Computed properties of KNa2PS4 (I-42m)

KNa2PS4 was built from KAg2PS4 (I-42m) by replacing Ag by Na.

Method
We optimised the atoms and lattice with plane-wave PBE in VASP, keeping the symmetry. We then ran the hybrid HSE06@PBE (GPAW) on the result. For comparison we relaxed it with the machine-learned potential MACE-MPA-0 and r2SCAN (GPAW).

Computing times, on virtual CPUs of a shared server
Method | k-points | One run
PBE (VASP) | 5×5×5 | not given
r2SCAN (GPAW) | 5×5×5 | 2.6 min on 2 CPUs
HSE06@PBE (GPAW) | 3×3×3 | 85 s on 2 CPUs
MACE-MPA-0 | n/a | under 1 s on 1 CPU
One run is the wall time to compute the 8-atom cell from scratch, at fixed geometry with those k-points, plus any analysis of its bands, orbitals and charges, which differs between methods.

The HSE06@PBE k-mesh misses a band edge, which was reached by a step of 0.54 eV along the PBE bands. The formation energy's elemental references include orthorhombic P and the S8 molecule.

Structure
Tetragonal, I-42m (No. 121), with a = 7.081 Å, c = 8.232 Å
P 2a (0, 0, 0)
S 8i (0.330, 0.330, 0.359)
K 2b (0, 0, 1/2)
Na 4d (0, 1/2, 1/4)

P has 4 S at 2.06 Å.

Properties
Property | Method and value
Band gap (eV) | PBE gives 2.64, HSE06@PBE gives 3.77, r2SCAN gives 2.95
Formation energy (eV/atom) | PBE gives −0.930, MACE-MPA-0 gives −0.934
Volume per atom (Å³) | PBE gives 25.80, MACE-MPA-0 gives 25.68, r2SCAN gives 24.95
Mean static permittivity | PBE gives 8.0
Bulk modulus (GPa) | PBE gives 23, MACE-MPA-0 gives 23
Harmonic-mean electron mass (m_e) | PBE gives 0.775
Harmonic-mean hole mass (m_e) | PBE gives 1.75
Mean electronic permittivity | PBE gives 3.54
Shear modulus (GPa) | PBE gives 9, MACE-MPA-0 gives 9

In PBE the gap is direct; the valence edge is mainly S p; the conduction edge is mainly S p and P s. Local-orbital LDA in the program SIESTA disagrees on the harmonic-mean hole mass, giving 1.26 m_e.

Stability
At 0 K, PBE finds no imaginary vibration at the zone centre, though PBEsol in the program GPAW finds almost no stiffness against one strain.